Relaxed structures: Sr3GeO

A uniaxial stress strained Sr3GeO along [010]. Positive strain is tensile. The atoms and the rest of the lattice relaxed, so that the only stress is the imposed one.

Sr3GeO (Pnma), -2.4% uniaxial strain along [010], relaxed in r2SCAN (VASP):
{"group": "Pnma", "cell": {"a": 7.191, "b": 9.883, "c": 7.187}, "sites": [["Ge", "4c", 0.0241, 0.25, 0.4977], ["O", "4a", 0, 0, 0], ["Sr", "4c", 0.0103, 0.75, 0.0624], ["Sr", "8d", 0.2212, 0.5315, 0.7207]]}

Sr3GeO (Pnma), -2.4% uniaxial strain along [010], relaxed in PBEsol (GPAW):
{"group": "Pnma", "cell": {"a": 7.128, "b": 9.802, "c": 7.132}, "sites": [["Ge", "4c", 0.023, 0.25, 0.4978], ["O", "4a", 0, 0, 0], ["Sr", "4c", 0.0095, 0.75, 0.0622], ["Sr", "8d", 0.223, 0.5314, 0.7224]]}

Sr3GeO (Pnma), -1.2% uniaxial strain along [010], relaxed in r2SCAN (VASP):
{"group": "Pnma", "cell": {"a": 7.178, "b": 10.004, "c": 7.164}, "sites": [["Ge", "4c", 0.0246, 0.25, 0.4962], ["O", "4a", 0, 0, 0], ["Sr", "4c", 0.0099, 0.75, 0.0612], ["Sr", "8d", 0.2202, 0.5314, 0.7198]]}

Sr3GeO (Pnma), -1.2% uniaxial strain along [010], relaxed in PBEsol (GPAW):
{"group": "Pnma", "cell": {"a": 7.116, "b": 9.922, "c": 7.107}, "sites": [["Ge", "4c", 0.0237, 0.25, 0.4962], ["O", "4a", 0, 0, 0], ["Sr", "4c", 0.0093, 0.75, 0.0608], ["Sr", "8d", 0.2216, 0.5312, 0.7211]]}

Sr3GeO (Pnma), +1.2% uniaxial strain along [010], relaxed in r2SCAN (VASP):
{"group": "Pnma", "cell": {"a": 7.153, "b": 10.247, "c": 7.119}, "sites": [["Ge", "4c", 0.0249, 0.25, 0.4928], ["O", "4a", 0, 0, 0], ["Sr", "4c", 0.0093, 0.75, 0.0601], ["Sr", "8d", 0.219, 0.5318, 0.7187]]}

Sr3GeO (Pnma), +1.2% uniaxial strain along [010], relaxed in PBEsol (GPAW):
{"group": "Pnma", "cell": {"a": 7.092, "b": 10.163, "c": 7.06}, "sites": [["Ge", "4c", 0.0246, 0.25, 0.4928], ["O", "4a", 0, 0, 0], ["Sr", "4c", 0.0088, 0.75, 0.0592], ["Sr", "8d", 0.2196, 0.5312, 0.7192]]}

Sr3GeO (Pnma), +2.4% uniaxial strain along [010], relaxed in r2SCAN (VASP):
{"group": "Pnma", "cell": {"a": 7.14, "b": 10.369, "c": 7.098}, "sites": [["Ge", "4c", 0.0249, 0.25, 0.4911], ["O", "4a", 0, 0, 0], ["Sr", "4c", 0.0091, 0.75, 0.0603], ["Sr", "8d", 0.2188, 0.5323, 0.7185]]}

Sr3GeO (Pnma), +2.4% uniaxial strain along [010], relaxed in PBEsol (GPAW):
{"group": "Pnma", "cell": {"a": 7.08, "b": 10.284, "c": 7.038}, "sites": [["Ge", "4c", 0.0248, 0.25, 0.4909], ["O", "4a", 0, 0, 0], ["Sr", "4c", 0.0086, 0.75, 0.0591], ["Sr", "8d", 0.219, 0.5316, 0.7186]]}

Sr3GeO (Pnma), +2.4% uniaxial strain along [010], other dimensions held, relaxed in r2SCAN (VASP):
{"group": "Pnma", "cell": {"a": 7.166, "b": 10.369, "c": 7.14}, "sites": [["Ge", "4c", 0.0249, 0.25, 0.4918], ["O", "4a", 0, 0, 0], ["Sr", "4c", 0.0095, 0.75, 0.0606], ["Sr", "8d", 0.2188, 0.5323, 0.7185]]}

Sr3GeO (Pnma), +2.4% uniaxial strain along [010], other dimensions held, relaxed in PBEsol (GPAW):
{"group": "Pnma", "cell": {"a": 7.104, "b": 10.284, "c": 7.083}, "sites": [["Ge", "4c", 0.0249, 0.25, 0.4917], ["O", "4a", 0, 0, 0], ["Sr", "4c", 0.0089, 0.75, 0.0597], ["Sr", "8d", 0.2191, 0.5317, 0.7187]]}
